Crystal record: HfAlPd6 (P4/mmm)

This crystal was modelled from TiPd3 (Pm-3m) by making a 2 + 2 superlattice of Ti and Hf (001) planes, then replacing Ti by Al.

How was it computed?
The geometry is from r2SCAN (500 eV cutoff) under symmetry constraints. Single-point runs followed with the hybrid HSE06. Values from PBEsol and the machine-learned potential PET-OMat-S follow a separate relaxation.

Computing times, on virtual CPUs of a shared AMD EPYC server
Method | k-points | One run
r2SCAN | 8×8×2 | 2.3 min on 1 CPU
PBEsol | 8×8×2 | 86 s on 1 CPU
r2SCAN (second run) | 8×8×2 | 66 s on 4 CPUs
HSE06 | 8×8×2 | 2 min on 8 CPUs
HSE03 | 8×8×2 | 2.1 min on 8 CPUs
PET-OMat-S | n/a | under 1 s on 1 CPU
One run is the wall time to compute the 16-atom cell from scratch, at fixed geometry with those k-points, plus any analysis of its bands, orbitals and charges, which differs between methods.

HSE06 tends to make a metal's bands too wide and its moments too large, so a GGA is often nearer to measurement. The density of states is a broadened average over interpolated bands, and can be 20% or more from the value at the Fermi level itself.

Where are the atoms?
data_HfAlPd6
_symmetry_space_group_name_H-M 'P4/mmm'
_symmetry_Int_Tables_number 123
_cell_length_a 3.946
_cell_length_b 3.946
_cell_length_c 15.584
_cell_angle_alpha 90
_cell_angle_beta 90
_cell_angle_gamma 90
loop_
_atom_site_label
_atom_site_fract_x
_atom_site_fract_y
_atom_site_fract_z
Hf1 0 0 0.1318
Al1 0 0 0.3826
Pd1 0 0.5 0
Pd2 0 0.5 0.2558
Pd3 0 0.5 0.5
Pd4 0.5 0.5 0.1273
Pd5 0.5 0.5 0.3781

What does the calculation predict?
Property | r2SCAN | HSE06 | PBEsol | PET-OMat-S
Formation energy (eV/atom) | −0.765 | n/a | −0.777 | −0.771
Volume per atom (Å³) | 15.17 | n/a | 14.89 | 15.51
Bulk modulus (GPa) | n/a | n/a | n/a | 166
Density of states within 0.4 eV of E_F (states/eV per atom) | 0.45 | 0.32 | 0.50 | n/a

It has no band gap in r2SCAN, and the states at the Fermi level are mainly Pd d. It has none in HSE06 or HSE03 either.

What is known of its stability?
At 0 K, PET-OMat-S finds a vibration that is very soft or unstable.